Cd3Co3B4O12 (R3)

The starting structure is that of Cd3Zn3B4O12 (R3), with Zn replaced by Co.

VASP relaxed the atoms and the lattice in PBE+U, with PBE PAW potentials (B, O, Co, Cd), a 520 eV cutoff, Gaussian smearing of 0.05 eV, U = 3.32 eV on Co d and 4×4×4 k-points along the computed cell's own vectors. r2SCAN was run once at that geometry, with no U, from the same starting spins. The spins are collinear and spin–orbit coupling is left out, so no moment has an orbital part. An atom's moment is the part within a sphere round it, so the atoms' moments needn't add up to the cell's. In a test, such moments on V to Ni lay typically 0.2 to 0.4 μB from measured ordered moments. In a test, a search of spin orders like the one below ended with antiparallel spins for three in four known antiferromagnets, and with parallel ones for seven in eight ferromagnets.

Computing times, on virtual CPUs of a shared server
Method | k-points | Work | Runs | Total CPU time
PBE+U (VASP) | 4×4×4 | 1 cell of 22 atoms, relaxed | 4 | 3 h
r2SCAN (VASP) | 4×4×4 | 1 cell of 22 atoms, fixed geometry | 1 | 97 min
A total includes any relaxation, mostly from another method's geometry, and further runs for band edges, spin states, other properties or references, whose cells and meshes can differ.

The PBE+U formation energy is against the pure elements, each relaxed by the same method but with no U on Co. It includes the fitted corrections of Wang et al. (2021) that the Materials Project uses: −0.687 eV for each O and −1.638 eV for each Co. In a test on known compounds, such values lay typically 0.05 eV per atom from measured enthalpies, and over 0.18 in one case of ten. It doesn't show whether the crystal is stable against other compounds.

The crystal is trigonal (R3). Its 22-atom cell in fractional coordinates:
a, b, c = 6.529, 6.529, 6.529 Å; α, β, γ = 81.38°, 81.38°, 81.38°
B 0.8921 0.8921 0.8921
B 0.4069 0.4069 0.4069
B 0.6375 0.6375 0.6375
B 0.1522 0.1522 0.1522
O 0.805 0.0816 0.7933
O 0.7933 0.805 0.0816
O 0.0816 0.7933 0.805
O 0.3435 0.2859 0.5924
O 0.5924 0.3435 0.2859
O 0.2859 0.5924 0.3435
O 0.8245 0.572 0.5197
O 0.5197 0.8245 0.572
O 0.572 0.5197 0.8245
O 0.3399 0.0641 0.0508
O 0.0508 0.3399 0.0641
O 0.0641 0.0508 0.3399
Co 0.5155 0.2222 0.8272
Co 0.8272 0.5155 0.2222
Co 0.2222 0.8272 0.5155
Cd 0.012 0.341 0.7235
Cd 0.7235 0.012 0.341
Cd 0.341 0.7235 0.012

Spin moments in μB, in the same order of atoms:
PBE+U: 0.00 0.00 0.00 0.00 0.04 0.04 −0.04 0.04 0.04 −0.03 0.03 −0.02 0.03 0.04 0.03 −0.03 2.72 2.72 −2.72 0.00 0.00 0.00
r2SCAN: 0.00 0.00 0.00 0.00 0.06 0.05 −0.05 0.05 0.05 −0.04 0.04 −0.04 0.04 0.05 0.05 −0.04 2.67 2.67 −2.67 0.00 0.00 0.00

Net spin moment of the 22-atom cell: PBE+U gives 3.00 μB, r2SCAN gives 3.00 μB
Formation energy: PBE+U gives −2.043 eV/atom
Volume: PBE+U gives 12.26 Å³ per atom

In PBE+U the state given has antiparallel spins that don't cancel, and a gap at the computed k-points. Its spins started with sizes of 4 μB on Co. The crystal was first relaxed from a start with parallel spins, and one other pattern of signs was then tried at that geometry. That lay 2 meV per atom of Co below the first state, so it was relaxed in its turn and is the one given. The first had parallel spins, with a net moment of 9.00 μB for this cell. So small a difference leaves the true order open. The relaxation kept the symmetry of the atoms and their starting spins. Any distortions of under 0.02 Å were then averaged out.